Relaxed structures: PbTe

In PbTe, every Pb atom was replaced by Ge, Sn or Hg. Each began in the structure of PbTe, and the atoms and the lattice relaxed within its symmetry.

HgTe (Fm-3m), held on the lattice of PbTe, relaxed in PBEsol (ABINIT):
{"group": "Fm-3m", "cell": {"a": 6.445}, "sites": [["Hg", "4b", 0, 0, 0.5], ["Te", "4a", 0, 0, 0]]}
